Relaxed structures: VCr2Mn3

Films of VCr2Mn3 were cut with (110) or (101) faces. Each has the bulk's composition, and bare surfaces. Indices refer to the conventional cell of the ordered crystal (P4/mmm). On the cubic axes of the simpler crystal in which V and Cr aren't told apart, (110) is of the type {110} and (101) is of the type {310}. The in-plane lattice was held at the bulk's, and all atoms relaxed.

VCr2Mn3 (P4/mmm), relaxed in r2SCAN+rVV10:
{"group": "P4/mmm", "cell": {"a": 2.808, "c": 8.42}, "sites": [["Cr", "2g", 0, 0, 0.3348], ["Mn", "1d", 0.5, 0.5, 0.5], ["Mn", "2h", 0.5, 0.5, 0.17], ["V", "1a", 0, 0, 0]]}

The (110) surface of VCr2Mn3 (P4/mmm), 9.9 Å film, relaxed in r2SCAN:
30
Lattice="8.439 0 0 0 3.9799 0 0 0 20.9187" pbc="T T F"
V 0 1.99 6.353
Cr 2.816 1.99 6.489
Cr 5.623 1.99 6.489
Mn 1.47 0 6.63
Mn 6.969 0 6.63
Mn 4.22 0 6.687
V 0 0 8.418
Cr 2.814 0 8.437
Cr 5.625 0 8.437
Mn 1.432 1.99 8.456
Mn 4.22 1.99 8.49
Mn 7.007 1.99 8.456
Mn 1.433 0 10.459
Mn 4.22 0 10.459
Mn 7.006 0 10.459
V 0 1.99 10.459
Cr 2.817 1.99 10.459
Cr 5.622 1.99 10.459
Mn 4.22 1.99 12.428
V 0 0 12.5
Cr 2.814 0 12.481
Cr 5.625 0 12.481
Mn 1.432 1.99 12.463
Mn 7.007 1.99 12.463
Mn 4.22 0 14.232
Mn 1.47 0 14.289
Mn 6.969 0 14.289
Cr 2.816 1.99 14.43
Cr 5.623 1.99 14.43
V 0 1.99 14.566

The (110) surface of VCr2Mn3 (P4/mmm), 9.9 Å film, relaxed in PBEsol:
30
Lattice="8.4015 0 0 0 3.9594 0 0 0 20.9187" pbc="T T F"
V 0 1.98 6.374
Cr 2.806 1.98 6.517
Cr 5.595 1.98 6.517
Mn 1.461 0 6.634
Mn 6.94 0 6.634
Mn 4.201 0 6.686
V 0 0 8.426
Cr 2.802 0 8.457
Cr 5.599 0 8.457
Mn 1.418 1.98 8.464
Mn 4.201 1.98 8.505
Mn 6.984 1.98 8.464
Mn 1.419 0 10.459
Mn 4.201 0 10.459
Mn 6.983 0 10.459
V 0 1.98 10.459
Cr 2.8 1.98 10.459
Cr 5.602 1.98 10.459
Mn 4.201 1.98 12.413
V 0 0 12.493
Cr 2.802 0 12.462
Cr 5.599 0 12.462
Mn 1.418 1.98 12.455
Mn 6.984 1.98 12.455
Mn 4.201 0 14.233
Mn 1.461 0 14.285
Mn 6.94 0 14.285
Cr 2.806 1.98 14.401
Cr 5.595 1.98 14.401
V 0 1.98 14.545

The (110) surface of VCr2Mn3 (P4/mmm), 9.9 Å film, relaxed in r2SCAN+rVV10:
30
Lattice="8.4205 0 0 0 3.9705 0 0 0 20.9187" pbc="T T F"
V 0 1.985 6.357
Cr 2.81 1.985 6.492
Cr 5.611 1.985 6.492
Mn 1.466 0 6.632
Mn 6.955 0 6.632
Mn 4.21 0 6.69
V 0 0 8.422
Cr 2.807 0 8.443
Cr 5.613 0 8.443
Mn 1.429 1.985 8.46
Mn 4.21 1.985 8.494
Mn 6.991 1.985 8.46
Mn 1.429 0 10.459
Mn 4.21 0 10.459
Mn 6.991 0 10.459
V 0 1.985 10.459
Cr 2.811 1.985 10.459
Cr 5.61 1.985 10.459
Mn 4.21 1.985 12.424
V 0 0 12.496
Cr 2.807 0 12.476
Cr 5.613 0 12.476
Mn 1.429 1.985 12.459
Mn 6.991 1.985 12.459
Mn 4.21 0 14.228
Mn 1.466 0 14.286
Mn 6.955 0 14.286
Cr 2.81 1.985 14.427
Cr 5.611 1.985 14.427
V 0 1.985 14.562

The (101) surface of VCr2Mn3 (P4/mmm), 8.0 Å film, relaxed in r2SCAN:
18
Lattice="8.8959 0 0 0 2.8142 0 0 0 20.0898" pbc="T T F"
Cr 5.142 0 6.596
Mn 0.981 1.407 6.747
V 7.981 0 7.272
Mn 3.751 1.407 7.401
Cr 1.755 0 8.194
Mn 6.251 1.407 8.252
Cr 4.406 0 9.202
Mn 8.893 1.407 9.165
V 7.118 0 10.045
Mn 2.67 1.407 10.045
Cr 0.934 0 10.888
Mn 5.342 1.407 10.925
Mn 7.985 1.407 11.838
Cr 3.585 0 11.896
Mn 1.588 1.407 12.689
V 6.254 0 12.818
Mn 4.359 1.407 13.343
Cr 0.197 0 13.494

The (101) surface of VCr2Mn3 (P4/mmm), 8.0 Å film, relaxed in PBEsol:
18
Lattice="8.8557 0 0 0 2.7997 0 0 0 20.0898" pbc="T T F"
Cr 5.124 0 6.617
Mn 0.973 1.4 6.773
V 7.93 0 7.277
Mn 3.716 1.4 7.391
Cr 1.75 0 8.223
Mn 6.234 1.4 8.262
Cr 4.387 0 9.192
Mn 8.851 1.4 9.163
V 7.085 0 10.045
Mn 2.658 1.4 10.045
Cr 0.929 0 10.897
Mn 5.32 1.4 10.926
Mn 7.937 1.4 11.828
Cr 3.565 0 11.867
Mn 1.599 1.4 12.699
V 6.241 0 12.813
Mn 4.343 1.4 13.317
Cr 0.192 0 13.473

The (101) surface of VCr2Mn3 (P4/mmm), 8.0 Å film, relaxed in r2SCAN+rVV10:
18
Lattice="8.8762 0 0 0 2.8076 0 0 0 20.0898" pbc="T T F"
Cr 5.139 0 6.6
Mn 0.981 1.404 6.746
V 7.964 0 7.274
Mn 3.738 1.404 7.406
Cr 1.752 0 8.198
Mn 6.235 1.404 8.257
Cr 4.397 0 9.202
Mn 8.875 1.404 9.165
V 7.102 0 10.045
Mn 2.664 1.404 10.045
Cr 0.93 0 10.888
Mn 5.329 1.404 10.925
Mn 7.969 1.404 11.832
Cr 3.576 0 11.892
Mn 1.59 1.404 12.683
V 6.24 0 12.816
Mn 4.346 1.404 13.344
Cr 0.188 0 13.49
